Relaxed structures: BiNbO4

In BiNbO4, every Nb atom was replaced by As or Ta. Each began in the structure of BiNbO4, and the atoms and the lattice relaxed within its symmetry.

BiAsO4 (Cmmm), held on the lattice of BiNbO4, relaxed in PBEsol (VASP):
{"group": "Cmmm", "cell": {"a": 7.18, "b": 7.27, "c": 3.221}, "sites": [["As", "2c", 0, 0.5, 0.5], ["Bi", "2a", 0, 0, 0], ["O", "4h", 0.243, 0, 0.5], ["O", "4i", 0, 0.3315, 0]]}
